Relaxed structures: AcTlSe2

In AcTlSe2, every Tl atom was replaced by K or In. Each began in the structure of AcTlSe2, and the atoms and the lattice relaxed within its symmetry.

AcTlSe2 (R-3m), relaxed in r2SCAN (our DFT code):
{"group": "R-3m", "cell": {"a": 4.568, "c": 22.977}, "sites": [["Ac", "3b", 0, 0, 0.5], ["Se", "6c", 0, 0, 0.2397], ["Tl", "3a", 0, 0, 0]]}

AcTlSe2 (R-3m), relaxed in TM (VASP):
{"group": "R-3m", "cell": {"a": 4.51, "c": 22.869}, "sites": [["Ac", "3b", 0, 0, 0.5], ["Se", "6c", 0, 0, 0.2405], ["Tl", "3a", 0, 0, 0]]}

AcKSe2 (R-3m), relaxed in r2SCAN (our DFT code):
{"group": "R-3m", "cell": {"a": 4.576, "c": 22.952}, "sites": [["Ac", "3b", 0, 0, 0.5], ["K", "3a", 0, 0, 0], ["Se", "6c", 0, 0, 0.24]]}

AcKSe2 (R-3m), relaxed in PBEsol (our DFT code):
{"group": "R-3m", "cell": {"a": 4.522, "c": 22.69}, "sites": [["Ac", "3b", 0, 0, 0.5], ["K", "3a", 0, 0, 0], ["Se", "6c", 0, 0, 0.2399]]}

AcKSe2 (R-3m), relaxed in TM (VASP):
{"group": "R-3m", "cell": {"a": 4.532, "c": 22.694}, "sites": [["Ac", "3b", 0, 0, 0.5], ["K", "3a", 0, 0, 0], ["Se", "6c", 0, 0, 0.2409]]}

AcInSe2 (R-3m), relaxed in PBEsol (our DFT code):
{"group": "R-3m", "cell": {"a": 4.477, "c": 22.486}, "sites": [["Ac", "3b", 0, 0, 0.5], ["In", "3a", 0, 0, 0], ["Se", "6c", 0, 0, 0.2418]]}

AcInSe2 (R-3m), relaxed in TM (VASP):
{"group": "R-3m", "cell": {"a": 4.483, "c": 22.843}, "sites": [["Ac", "3b", 0, 0, 0.5], ["In", "3a", 0, 0, 0], ["Se", "6c", 0, 0, 0.2416]]}

AcKSe2 (R-3m), held on the lattice of AcTlSe2, relaxed in r2SCAN (our DFT code):
{"group": "R-3m", "cell": {"a": 4.568, "c": 22.977}, "sites": [["Ac", "3b", 0, 0, 0.5], ["K", "3a", 0, 0, 0], ["Se", "6c", 0, 0, 0.2401]]}

AcKSe2 (R-3m), held on the lattice of AcTlSe2, relaxed in PBEsol (our DFT code):
{"group": "R-3m", "cell": {"a": 4.503, "c": 22.487}, "sites": [["Ac", "3b", 0, 0, 0.5], ["K", "3a", 0, 0, 0], ["Se", "6c", 0, 0, 0.2406]]}

AcKSe2 (R-3m), held on the lattice of AcTlSe2, relaxed in TM (VASP):
{"group": "R-3m", "cell": {"a": 4.51, "c": 22.87}, "sites": [["Ac", "3b", 0, 0, 0.5], ["K", "3a", 0, 0, 0], ["Se", "6c", 0, 0, 0.2409]]}
